Relaxed structures: WSSe

Biaxial strain was applied to a sheet of WSSe in its plane. Positive strain is tensile. Only the atoms relaxed in the strained cells.

A sheet of WSSe, -1.5% biaxial strain in its plane, relaxed in PBEsol (GPAW):
3
Lattice="3.1587 0 0 -1.5793 2.7355 0 0 0 16.258" pbc="T T F"
Se 0 1.824 6.489
W 0 0 8.216
S 0 1.824 9.769

A sheet of WSSe, -0.75% biaxial strain in its plane, relaxed in PBEsol (GPAW):
3
Lattice="3.1827 0 0 -1.5914 2.7563 0 0 0 16.258" pbc="T T F"
Se 0 1.838 6.499
W 0 0 8.216
S 0 1.838 9.76

A sheet of WSSe, +0.75% biaxial strain in its plane, relaxed in PBEsol (GPAW):
3
Lattice="3.2308 0 0 -1.6154 2.798 0 0 0 16.258" pbc="T T F"
Se 0 1.865 6.517
W 0 0 8.216
S 0 1.865 9.742

A sheet of WSSe, +1.5% biaxial strain in its plane, relaxed in PBEsol (GPAW):
3
Lattice="3.2549 0 0 -1.6274 2.8188 0 0 0 16.258" pbc="T T F"
Se 0 1.879 6.526
W 0 0 8.216
S 0 1.879 9.733
